Relaxed structures: GaAl2P3

In GaAl2P3, every Al atom was replaced by B or In. Each began in the structure of GaAl2P3, and the atoms and the lattice relaxed within its symmetry.

GaAl2P3 (Imm2), relaxed in AM05 (Quantum ESPRESSO):
{"group": "Imm2", "cell": {"a": 3.871, "b": 11.612, "c": 5.471}, "sites": [["Al", "4d", 0, 0.3334, 0], ["Ga", "2a", 0, 0, 0.0002], ["P", "2b", 0, 0.5, 0.749], ["P", "4d", 0, 0.1662, 0.7504]]}

GaAl2P3 (Imm2), relaxed in LDA (CP2K):
{"group": "Imm2", "cell": {"a": 3.835, "b": 11.5, "c": 5.418}, "sites": [["Al", "4d", 0, 0.3334, 0.0001], ["Ga", "2a", 0, 0, 0.0001], ["P", "2b", 0, 0.5, 0.7498], ["P", "4d", 0, 0.1666, 0.7499]]}

GaB2P3 (Imm2), relaxed in AM05 (Quantum ESPRESSO):
{"group": "Imm2", "cell": {"a": 3.374, "b": 10.21, "c": 4.884}, "sites": [["B", "4d", 0, 0.3285, 0.9984], ["Ga", "2a", 0, 0, 0.9968], ["P", "2b", 0, 0.5, 0.8095], ["P", "4d", 0, 0.1862, 0.7235]]}

GaB2P3 (Imm2), relaxed in LDA (CP2K):
{"group": "Imm2", "cell": {"a": 3.351, "b": 10.135, "c": 4.848}, "sites": [["B", "4d", 0, 0.3286, 0.9983], ["Ga", "2a", 0, 0, 0.9968], ["P", "2b", 0, 0.5, 0.8092], ["P", "4d", 0, 0.1861, 0.7237]]}

GaIn2P3 (Imm2), relaxed in PBEsol (VASP):
{"group": "Imm2", "cell": {"a": 4.043, "b": 12.148, "c": 5.743}, "sites": [["Ga", "2a", 0, 0, 0.9988], ["In", "4d", 0, 0.336, 0.9997], ["P", "2b", 0, 0.5, 0.724], ["P", "4d", 0, 0.1589, 0.7639]]}
